Relaxed structures: Hf2Ta2Se7Te

One point defect at a time was put into Hf2Ta2Se7Te: Se vacancy (site 3 of 7); Ta vacancy (site 2 of 2); Ta interstitial. The perfect cell has 24 atoms. Its lattice was held, and the atoms relaxed.

Hf2Ta2Se7Te (Pm), relaxed in rVV10:
{"group": "Pm", "cell": {"a": 6.385, "b": 3.69, "c": 12.72, "beta": 90.05}, "sites": [["Hf", "1a", 0.4969, 0, 0.9903], ["Hf", "1b", 0.0043, 0.5, 0.992], ["Se", "1a", 0.1668, 0, 0.1212], ["Se", "1a", 0.167, 0, 0.63], ["Se", "1a", 0.8328, 0, 0.8652], ["Se", "1a", 0.8344, 0, 0.379], ["Se", "1b", 0.331, 0.5, 0.3779], ["Se", "1b", 0.3349, 0.5, 0.8631], ["Se", "1b", 0.6654, 0.5, 0.6293], ["Ta", "1a", 0.4996, 0, 0.503], ["Ta", "1b", 0.9992, 0.5, 0.5052], ["Te", "1b", 0.6678, 0.5, 0.1437]]}

A neutral Se vacancy (site 3 of 7) in Hf2Ta2Se7Te (Pm), 24-atom cell, relaxed in r2SCAN+D3(BJ):
23
Lattice="-6.3105 3.6452 -0.0033 6.3105 3.6452 0.0033 -0.0063 -3.6452 -12.6769" pbc="T T T"
Se -1.109 -1.816 -11.18
Se -1.109 1.816 -11.18
Te -4.279 0 -10.87
Te 2.009 0 -10.883
Se -2.024 3.645 -8.291
Se -2.098 0 -7.669
Se -5.168 1.754 -7.669
Se 1.143 1.891 -7.666
Ta 3.449 1.413 -6.386
Ta -2.862 2.233 -6.389
Ta -0.415 3.645 -6.353
Ta 0.098 0 -6.348
Se 2.141 0 -4.654
Se -0.999 1.798 -4.661
Se 5.312 1.847 -4.658
Se 1.008 1.82 -1.683
Se -2.177 3.645 -1.707
Se 4.136 3.645 -1.695
Se 1.008 5.47 -1.683
Hf -3.193 1.822 -0.111
Hf 3.118 1.823 -0.107
Hf -0.085 3.645 -0.122
Hf 6.232 3.645 -0.1

A neutral Se vacancy (site 3 of 7) in Hf2Ta2Se7Te (Pm), 24-atom cell, relaxed in rVV10:
23
Lattice="-6.3848 3.6903 -0.0026 6.3848 3.6903 0.0026 -0.005 -3.6903 -12.7201" pbc="T T T"
Se -1.127 -1.838 -11.19
Se -1.127 1.838 -11.19
Te -4.338 0 -10.878
Te 2.025 0 -10.89
Se -2.004 3.69 -8.351
Se -2.179 0 -7.777
Se -5.203 1.816 -7.678
Se 1.182 1.874 -7.675
Ta -0.102 0 -6.352
Ta 3.527 1.43 -6.391
Ta -2.858 2.261 -6.393
Ta -0.353 3.69 -6.42
Se 2.187 0 -4.68
Se -0.966 1.843 -4.628
Se 5.418 1.848 -4.625
Se 1.014 1.844 -1.714
Se -2.211 3.69 -1.742
Se 4.178 3.69 -1.734
Se 1.014 5.537 -1.714
Hf -3.234 1.845 -0.114
Hf 3.15 1.845 -0.111
Hf -0.09 3.69 -0.127
Hf 6.297 3.69 -0.106

A neutral Ta vacancy (site 2 of 2) in Hf2Ta2Se7Te (Pm), 24-atom cell, relaxed in r2SCAN+D3(BJ):
23
Lattice="-6.3105 3.6452 -0.0033 6.3105 3.6452 0.0033 -0.0063 -3.6452 -12.6769" pbc="T T T"
Se -1.063 -1.823 -11.164
Se -1.061 1.823 -11.167
Te -4.22 0.004 -10.863
Te 2.091 -0.004 -10.859
Se -2.109 -0.029 -7.776
Se -5.372 1.823 -7.79
Se 1.007 1.823 -7.85
Se -2.109 3.674 -7.776
Ta 3.274 1.823 -6.42
Ta 0.122 0.007 -6.211
Ta 0.122 3.639 -6.211
Se -1.103 1.823 -4.917
Se 2.064 0.04 -4.775
Se 2.064 3.605 -4.775
Se 5.209 1.823 -4.717
Se 1.055 1.823 -1.681
Se -2.117 3.643 -1.703
Se 4.194 3.648 -1.7
Se 1.056 5.468 -1.679
Hf -0.025 0.003 -0.098
Hf -3.134 1.823 -0.118
Hf 3.172 1.823 -0.121
Hf -0.025 3.642 -0.098

A neutral Ta vacancy (site 2 of 2) in Hf2Ta2Se7Te (Pm), 24-atom cell, relaxed in rVV10:
23
Lattice="-6.3848 3.6903 -0.0026 6.3848 3.6903 0.0026 -0.005 -3.6903 -12.7201" pbc="T T T"
Se -1.071 -1.845 -11.172
Se -1.066 1.845 -11.178
Te -4.262 0.005 -10.871
Te 2.123 -0.005 -10.869
Se 1.006 1.845 -7.894
Se -2.151 -0.016 -7.84
Se -5.441 1.845 -7.839
Se -2.151 3.706 -7.84
Ta 3.328 1.845 -6.478
Ta 0.146 0.003 -6.208
Ta 0.146 3.687 -6.208
Se -1.158 1.845 -4.94
Se 2.09 0.034 -4.745
Se 5.255 1.845 -4.711
Se 2.09 3.656 -4.745
Se 1.071 1.845 -1.713
Se -2.137 3.687 -1.738
Se 4.248 3.694 -1.735
Se 1.072 5.535 -1.711
Hf -0.022 0.003 -0.098
Hf -3.165 1.845 -0.119
Hf 3.212 1.845 -0.126
Hf -0.022 3.687 -0.098

A neutral Ta interstitial in Hf2Ta2Se7Te (Pm), 24-atom cell, relaxed in r2SCAN+D3(BJ):
25
Lattice="-6.3105 3.6452 -0.0033 6.3105 3.6452 0.0033 -0.0063 -3.6452 -12.6769" pbc="T T T"
Se -1.148 -1.823 -11.063
Se -1.167 1.823 -11.118
Te 1.951 -0.053 -10.839
Te -4.36 0.053 -10.842
Ta 3.214 1.823 -9.14
Se -5.12 1.823 -8.084
Se -1.931 0.115 -7.993
Se -1.931 3.531 -7.993
Se 1.186 1.823 -7.656
Ta 3.65 1.823 -6.367
Ta 0.002 -0.38 -6.32
Ta -3.329 1.823 -6.264
Ta 0.002 4.026 -6.32
Se -1.001 1.823 -5.057
Se 2.193 0.067 -4.858
Se 2.193 3.578 -4.858
Se -0.921 5.468 -4.46
Se -2.221 3.621 -1.688
Se 4.09 3.67 -1.684
Se 0.975 5.468 -1.651
Se 0.941 1.823 -1.601
Hf 3.114 1.823 -0.114
Hf 6.157 3.605 -0.089
Hf -0.153 3.686 -0.092
Hf 3.072 5.468 -0.029

A neutral Ta interstitial in Hf2Ta2Se7Te (Pm), 24-atom cell, relaxed in rVV10:
25
Lattice="-6.3848 3.6903 -0.0026 6.3848 3.6903 0.0026 -0.005 -3.6903 -12.7201" pbc="T T T"
Se -1.175 1.845 -11.16
Se -1.14 -1.845 -11.105
Te 1.969 -0.065 -10.881
Te -4.415 0.065 -10.883
Ta 3.249 1.845 -9.196
Se -5.189 1.845 -8.106
Se -1.951 0.121 -8.018
Se -1.951 3.569 -8.018
Se 1.193 1.845 -7.669
Ta 3.695 1.845 -6.364
Ta 0.004 -0.381 -6.308
Ta 0.004 4.072 -6.308
Ta -3.386 1.845 -6.246
Se -1.016 1.845 -5.018
Se 2.216 0.073 -4.81
Se 2.216 3.618 -4.81
Se -0.94 5.535 -4.418
Se 0.956 1.845 -1.665
Se -2.248 3.657 -1.75
Se 4.136 3.723 -1.747
Se 1.004 5.535 -1.71
Hf 3.163 1.845 -0.157
Hf 6.231 3.644 -0.131
Hf -0.154 3.736 -0.133
Hf 3.116 5.535 -0.031
